Relaxed structures: Cd3SSeTe

The Se and Te atoms of Cd3SSeTe were arranged in different patterns on the sites that they share. All patterns used one cell of 12 atoms with 4 of these sites, and the atoms and the lattice relaxed.

Cd3SSeTe (P1), Cm order with 71% unlike pairs, relaxed in PBE (VASP):
12
Lattice="-2.6572 4.4194 5.6392 2.6563 4.4188 -5.6391 -7.3292 2.2102 -0.0108" pbc="T T T"
Cd -4.684 6.628 -5.454
S -3.32 6.629 -3.269
Cd -3.852 4.419 -1.979
Te -6.648 4.419 -1.437
Te -6.649 8.838 -1.437
Cd -7.341 6.628 0.185
Se -2.696 4.42 0.447
Se -2.696 8.839 0.447
Cd -3.47 2.211 1.78
Cd -3.47 6.63 1.78
S -5.977 6.629 2.371
Cd -6.508 4.419 3.66

Cd3SSeTe (Cc), relaxed in PBE (VASP):
{"group": "Cc", "cell": {"a": 7.643, "b": 13.27, "c": 7.641, "beta": 109.39}, "sites": [["Cd", "4a", 0.3983, 0.4128, 0.5006], ["Cd", "4a", 0.4214, 0.0984, 0.5175], ["Cd", "4a", 0.4273, 0.2574, 0.9917], ["S", "4a", 0.2888, 0.2541, 0.6296], ["Se", "4a", 0.2918, 0.4158, 0.1274], ["Te", "4a", 0.2918, 0.0852, 0.1262]]}

Cd3SSeTe (Cm), Cm order with 57% unlike pairs, relaxed in PBE (VASP):
{"group": "Cm", "cell": {"a": 7.648, "b": 13.272, "c": 7.645, "beta": 109.42}, "sites": [["Cd", "2a", 0.1553, 0, 0.5119], ["Cd", "2a", 0.1642, 0.5, 0.004], ["Cd", "4b", 0.1715, 0.1618, 0.9789], ["Cd", "4b", 0.1845, 0.3471, 0.5039], ["S", "2a", 0.2976, 0.5, 0.3682], ["S", "2a", 0.2982, 0, 0.8715], ["Se", "4b", 0.2967, 0.3366, 0.8745], ["Te", "4b", 0.2951, 0.1669, 0.3718]]}
